Relaxed structures: Cd2Zn2Se3Te

In Cd2Zn2Se3Te, every Cd atom was replaced by Mg, Sn, Hg or Pb. Each began in the structure of Cd2Zn2Se3Te, and the atoms and the lattice relaxed within its symmetry.

Cd2Zn2Se3Te (Cm), relaxed in r2SCAN:
{"group": "Cm", "cell": {"a": 14.132, "b": 4.249, "c": 7.346, "beta": 100.07}, "sites": [["Cd", "2a", 0.0091, 0, 0.0024], ["Cd", "2a", 0.4944, 0, 0.4998], ["Se", "2a", 0.0693, 0, 0.6836], ["Se", "2a", 0.0729, 0.5, 0.1981], ["Se", "2a", 0.3034, 0, 0.4337], ["Te", "2a", 0.3068, 0.5, 0.9357], ["Zn", "2a", 0.2457, 0, 0.7341], ["Zn", "2a", 0.2483, 0.5, 0.2626]]}

Cd2Zn2Se3Te (Cm), relaxed in PBEsol:
{"group": "Cm", "cell": {"a": 14.015, "b": 4.217, "c": 7.292, "beta": 100.07}, "sites": [["Cd", "2a", 0.0089, 0, 0.0024], ["Cd", "2a", 0.4945, 0, 0.4999], ["Se", "2a", 0.0691, 0, 0.6837], ["Se", "2a", 0.0725, 0.5, 0.1978], ["Se", "2a", 0.3036, 0, 0.4335], ["Te", "2a", 0.3067, 0.5, 0.9358], ["Zn", "2a", 0.246, 0, 0.7341], ["Zn", "2a", 0.2486, 0.5, 0.2627]]}

Cd2Zn2Se3Te (Cm), relaxed in r2SCAN+rVV10:
{"group": "Cm", "cell": {"a": 14.065, "b": 4.227, "c": 7.305, "beta": 100.08}, "sites": [["Cd", "2a", 0.0092, 0, 0.0024], ["Cd", "2a", 0.494, 0, 0.4998], ["Se", "2a", 0.0694, 0, 0.6833], ["Se", "2a", 0.073, 0.5, 0.1984], ["Se", "2a", 0.3033, 0, 0.4334], ["Te", "2a", 0.3069, 0.5, 0.9358], ["Zn", "2a", 0.2458, 0, 0.7341], ["Zn", "2a", 0.2485, 0.5, 0.2627]]}

Cd2Zn2Se3Te (Cm), relaxed in HSEsol:
{"group": "Cm", "cell": {"a": 13.992, "b": 4.213, "c": 7.286, "beta": 100.07}, "sites": [["Cd", "2a", 0.0091, 0, 0.0025], ["Cd", "2a", 0.4949, 0, 0.4998], ["Se", "2a", 0.0686, 0, 0.6836], ["Se", "2a", 0.0722, 0.5, 0.1976], ["Se", "2a", 0.304, 0, 0.4337], ["Te", "2a", 0.307, 0.5, 0.9359], ["Zn", "2a", 0.2458, 0, 0.7339], ["Zn", "2a", 0.2485, 0.5, 0.2629]]}

Mg2Zn2Se3Te (Cm), relaxed in r2SCAN:
{"group": "Cm", "cell": {"a": 13.898, "b": 4.195, "c": 7.252, "beta": 100.11}, "sites": [["Mg", "2a", 0.0137, 0, 0.0041], ["Mg", "2a", 0.4966, 0, 0.5001], ["Se", "2a", 0.0638, 0, 0.6816], ["Se", "2a", 0.0682, 0.5, 0.1965], ["Se", "2a", 0.3066, 0, 0.435], ["Te", "2a", 0.3095, 0.5, 0.9365], ["Zn", "2a", 0.2439, 0, 0.7337], ["Zn", "2a", 0.2476, 0.5, 0.2624]]}

Mg2Zn2Se3Te (Cm), relaxed in PBEsol:
{"group": "Cm", "cell": {"a": 13.844, "b": 4.175, "c": 7.218, "beta": 100.08}, "sites": [["Mg", "2a", 0.0137, 0, 0.004], ["Mg", "2a", 0.496, 0, 0.5002], ["Se", "2a", 0.0646, 0, 0.6815], ["Se", "2a", 0.0687, 0.5, 0.1971], ["Se", "2a", 0.3057, 0, 0.4345], ["Te", "2a", 0.3092, 0.5, 0.9365], ["Zn", "2a", 0.2442, 0, 0.7339], ["Zn", "2a", 0.2477, 0.5, 0.2622]]}

Mg2Zn2Se3Te (Cm), relaxed in r2SCAN+rVV10:
{"group": "Cm", "cell": {"a": 13.843, "b": 4.178, "c": 7.221, "beta": 100.12}, "sites": [["Mg", "2a", 0.0138, 0, 0.0041], ["Mg", "2a", 0.4964, 0, 0.5001], ["Se", "2a", 0.0638, 0, 0.6814], ["Se", "2a", 0.0683, 0.5, 0.1967], ["Se", "2a", 0.3065, 0, 0.4349], ["Te", "2a", 0.3096, 0.5, 0.9366], ["Zn", "2a", 0.2439, 0, 0.7336], ["Zn", "2a", 0.2478, 0.5, 0.2626]]}

Mg2Zn2Se3Te (Cm), relaxed in HSEsol:
{"group": "Cm", "cell": {"a": 13.812, "b": 4.168, "c": 7.207, "beta": 100.09}, "sites": [["Mg", "2a", 0.0135, 0, 0.004], ["Mg", "2a", 0.4963, 0, 0.5001], ["Se", "2a", 0.0641, 0, 0.6816], ["Se", "2a", 0.0684, 0.5, 0.1966], ["Se", "2a", 0.3063, 0, 0.4348], ["Te", "2a", 0.3095, 0.5, 0.9366], ["Zn", "2a", 0.2441, 0, 0.7337], ["Zn", "2a", 0.2477, 0.5, 0.2626]]}

Sn2Zn2Se3Te (Cm), relaxed in PBEsol:
{"group": "Cm", "cell": {"a": 15.248, "b": 4.075, "c": 7.07, "beta": 98.74}, "sites": [["Se", "2a", 0.0807, 0, 0.2583], ["Se", "2a", 0.0883, 0.5, 0.7563], ["Se", "2a", 0.3079, 0, 0.6627], ["Sn", "2a", 0.4772, 0, 0.3937], ["Sn", "2a", 0.4888, 0.5, 0.8879], ["Te", "2a", 0.3111, 0.5, 0.1671], ["Zn", "2a", 0.2432, 0, 0.3267], ["Zn", "2a", 0.2527, 0.5, 0.7972]]}

Sn2Zn2Se3Te (Cm), relaxed in r2SCAN+rVV10:
{"group": "Cm", "cell": {"a": 15.491, "b": 4.082, "c": 7.086, "beta": 98.72}, "sites": [["Se", "2a", 0.0816, 0, 0.2576], ["Se", "2a", 0.0886, 0.5, 0.7568], ["Se", "2a", 0.3036, 0, 0.6622], ["Sn", "2a", 0.4805, 0, 0.3935], ["Sn", "2a", 0.4912, 0.5, 0.8882], ["Te", "2a", 0.3086, 0.5, 0.1668], ["Zn", "2a", 0.2436, 0, 0.3265], ["Zn", "2a", 0.2522, 0.5, 0.7983]]}

Sn2Zn2Se3Te (Cm), relaxed in HSEsol:
{"group": "Cm", "cell": {"a": 15.333, "b": 4.071, "c": 7.068, "beta": 98.7}, "sites": [["Se", "2a", 0.0804, 0, 0.2576], ["Se", "2a", 0.0879, 0.5, 0.757], ["Se", "2a", 0.3055, 0, 0.6619], ["Sn", "2a", 0.4793, 0, 0.3941], ["Sn", "2a", 0.4907, 0.5, 0.8886], ["Te", "2a", 0.3098, 0.5, 0.1668], ["Zn", "2a", 0.2435, 0, 0.3263], ["Zn", "2a", 0.2529, 0.5, 0.7978]]}

Hg2Zn2Se3Te (Cm), relaxed in PBEsol:
{"group": "Cm", "cell": {"a": 14.046, "b": 4.234, "c": 7.326, "beta": 100.1}, "sites": [["Hg", "2a", 0.0069, 0, 0.0016], ["Hg", "2a", 0.4936, 0, 0.5], ["Se", "2a", 0.0707, 0, 0.6846], ["Se", "2a", 0.0738, 0.5, 0.1982], ["Se", "2a", 0.3029, 0, 0.4331], ["Te", "2a", 0.3059, 0.5, 0.9355], ["Zn", "2a", 0.247, 0, 0.734], ["Zn", "2a", 0.2492, 0.5, 0.2629]]}

Hg2Zn2Se3Te (Cm), relaxed in r2SCAN+rVV10:
{"group": "Cm", "cell": {"a": 14.097, "b": 4.239, "c": 7.324, "beta": 100.1}, "sites": [["Hg", "2a", 0.0069, 0, 0.0015], ["Hg", "2a", 0.4924, 0, 0.5001], ["Se", "2a", 0.0713, 0, 0.6841], ["Se", "2a", 0.0745, 0.5, 0.1991], ["Se", "2a", 0.3024, 0, 0.4328], ["Te", "2a", 0.3063, 0.5, 0.9355], ["Zn", "2a", 0.2469, 0, 0.7342], ["Zn", "2a", 0.2491, 0.5, 0.2627]]}

Hg2Zn2Se3Te (Cm), relaxed in HSEsol:
{"group": "Cm", "cell": {"a": 13.994, "b": 4.226, "c": 7.307, "beta": 100.1}, "sites": [["Hg", "2a", 0.007, 0, 0.002], ["Hg", "2a", 0.4941, 0, 0.5], ["Se", "2a", 0.0698, 0, 0.6844], ["Se", "2a", 0.0732, 0.5, 0.1976], ["Se", "2a", 0.3036, 0, 0.4333], ["Te", "2a", 0.3064, 0.5, 0.9356], ["Zn", "2a", 0.2467, 0, 0.7339], ["Zn", "2a", 0.2492, 0.5, 0.2631]]}

Pb2Zn2Se3Te (Cm), relaxed in PBEsol:
{"group": "Cm", "cell": {"a": 15.263, "b": 4.138, "c": 7.17, "beta": 98.79}, "sites": [["Pb", "2a", 0.4777, 0, 0.393], ["Pb", "2a", 0.4869, 0.5, 0.8891], ["Se", "2a", 0.0834, 0, 0.2603], ["Se", "2a", 0.089, 0.5, 0.7558], ["Se", "2a", 0.3076, 0, 0.6633], ["Te", "2a", 0.3093, 0.5, 0.1653], ["Zn", "2a", 0.2445, 0, 0.3273], ["Zn", "2a", 0.2515, 0.5, 0.7961]]}

Pb2Zn2Se3Te (Cm), relaxed in r2SCAN+rVV10:
{"group": "Cm", "cell": {"a": 15.417, "b": 4.144, "c": 7.181, "beta": 98.76}, "sites": [["Pb", "2a", 0.4794, 0, 0.3932], ["Pb", "2a", 0.4881, 0.5, 0.8893], ["Se", "2a", 0.084, 0, 0.26], ["Se", "2a", 0.0894, 0.5, 0.7562], ["Se", "2a", 0.3057, 0, 0.6629], ["Te", "2a", 0.308, 0.5, 0.165], ["Zn", "2a", 0.2444, 0, 0.3272], ["Zn", "2a", 0.251, 0.5, 0.7962]]}

Pb2Zn2Se3Te (Cm), relaxed in HSEsol:
{"group": "Cm", "cell": {"a": 15.305, "b": 4.135, "c": 7.167, "beta": 98.81}, "sites": [["Pb", "2a", 0.4793, 0, 0.3929], ["Pb", "2a", 0.4882, 0.5, 0.8897], ["Se", "2a", 0.0831, 0, 0.2597], ["Se", "2a", 0.0885, 0.5, 0.7561], ["Se", "2a", 0.3063, 0, 0.663], ["Te", "2a", 0.3087, 0.5, 0.1653], ["Zn", "2a", 0.2446, 0, 0.3271], ["Zn", "2a", 0.2513, 0.5, 0.7962]]}

Hg2Zn2Se3Te (Cm), held on the lattice of Cd2Zn2Se3Te, relaxed in r2SCAN:
{"group": "Cm", "cell": {"a": 14.132, "b": 4.25, "c": 7.346, "beta": 100.07}, "sites": [["Hg", "2a", 0.0067, 0, 0.0015], ["Hg", "2a", 0.4928, 0, 0.5], ["Se", "2a", 0.0713, 0, 0.6843], ["Se", "2a", 0.0746, 0.5, 0.1988], ["Se", "2a", 0.3026, 0, 0.433], ["Te", "2a", 0.3062, 0.5, 0.9355], ["Zn", "2a", 0.2468, 0, 0.7341], ["Zn", "2a", 0.249, 0.5, 0.2628]]}

Hg2Zn2Se3Te (Cm), held on the lattice of Cd2Zn2Se3Te, relaxed in PBEsol:
{"group": "Cm", "cell": {"a": 14.015, "b": 4.217, "c": 7.292, "beta": 100.07}, "sites": [["Hg", "2a", 0.0069, 0, 0.0017], ["Hg", "2a", 0.4931, 0, 0.5001], ["Se", "2a", 0.0709, 0, 0.6845], ["Se", "2a", 0.074, 0.5, 0.1986], ["Se", "2a", 0.3028, 0, 0.4328], ["Te", "2a", 0.3061, 0.5, 0.9355], ["Zn", "2a", 0.247, 0, 0.734], ["Zn", "2a", 0.2492, 0.5, 0.2628]]}

Hg2Zn2Se3Te (Cm), held on the lattice of Cd2Zn2Se3Te, relaxed in r2SCAN+rVV10:
{"group": "Cm", "cell": {"a": 14.065, "b": 4.227, "c": 7.305, "beta": 100.08}, "sites": [["Hg", "2a", 0.0069, 0, 0.0015], ["Hg", "2a", 0.4921, 0, 0.5001], ["Se", "2a", 0.0714, 0, 0.684], ["Se", "2a", 0.0746, 0.5, 0.1994], ["Se", "2a", 0.3023, 0, 0.4326], ["Te", "2a", 0.3064, 0.5, 0.9355], ["Zn", "2a", 0.247, 0, 0.7342], ["Zn", "2a", 0.2492, 0.5, 0.2627]]}

Hg2Zn2Se3Te (Cm), held on the lattice of Cd2Zn2Se3Te, relaxed in HSEsol:
{"group": "Cm", "cell": {"a": 13.992, "b": 4.214, "c": 7.286, "beta": 100.07}, "sites": [["Hg", "2a", 0.0069, 0, 0.0019], ["Hg", "2a", 0.4938, 0, 0.5], ["Se", "2a", 0.07, 0, 0.6844], ["Se", "2a", 0.0733, 0.5, 0.1978], ["Se", "2a", 0.3037, 0, 0.4332], ["Te", "2a", 0.3065, 0.5, 0.9357], ["Zn", "2a", 0.2467, 0, 0.7339], ["Zn", "2a", 0.2491, 0.5, 0.2631]]}
